Relaxed structures: MnFeCo3Ni3

Biaxial strain was applied to MnFeCo3Ni3 in the (001) plane. Positive strain is tensile. The atoms and the rest of the lattice relaxed, so that the only stress is the imposed one.

MnFeCo3Ni3 (P-4m2), -1% biaxial strain in the (001) plane, spin-polarized, relaxed in PBE (VASP):
{"group": "P-4m2", "cell": {"a": 3.525, "c": 7.133}, "sites": [["Co", "1b", 0.5, 0.5, 0], ["Co", "2g", 0, 0.5, 0.2526], ["Fe", "1d", 0, 0, 0.5], ["Mn", "1a", 0, 0, 0], ["Ni", "1c", 0.5, 0.5, 0.5], ["Ni", "2g", 0, 0.5, 0.7466]]}

MnFeCo3Ni3 (P-4m2), +1% biaxial strain in the (001) plane, spin-polarized, relaxed in PBE (VASP):
{"group": "P-4m2", "cell": {"a": 3.596, "c": 6.953}, "sites": [["Co", "1b", 0.5, 0.5, 0], ["Co", "2g", 0, 0.5, 0.2528], ["Fe", "1d", 0, 0, 0.5], ["Mn", "1a", 0, 0, 0], ["Ni", "1c", 0.5, 0.5, 0.5], ["Ni", "2g", 0, 0.5, 0.7464]]}

MnFeCo3Ni3 (P-4m2), +2% biaxial strain in the (001) plane, spin-polarized, relaxed in PBE (VASP):
{"group": "P-4m2", "cell": {"a": 3.632, "c": 6.865}, "sites": [["Co", "1b", 0.5, 0.5, 0], ["Co", "2g", 0, 0.5, 0.2529], ["Fe", "1d", 0, 0, 0.5], ["Mn", "1a", 0, 0, 0], ["Ni", "1c", 0.5, 0.5, 0.5], ["Ni", "2g", 0, 0.5, 0.7463]]}

MnFeCo3Ni3 (P-4m2), +2% biaxial strain in the (001) plane, other dimensions held, spin-polarized, relaxed in PBE (VASP):
{"group": "P-4m2", "cell": {"a": 3.632, "c": 7.043}, "sites": [["Co", "1b", 0.5, 0.5, 0], ["Co", "2g", 0, 0.5, 0.2538], ["Fe", "1d", 0, 0, 0.5], ["Mn", "1a", 0, 0, 0], ["Ni", "1c", 0.5, 0.5, 0.5], ["Ni", "2g", 0, 0.5, 0.7458]]}
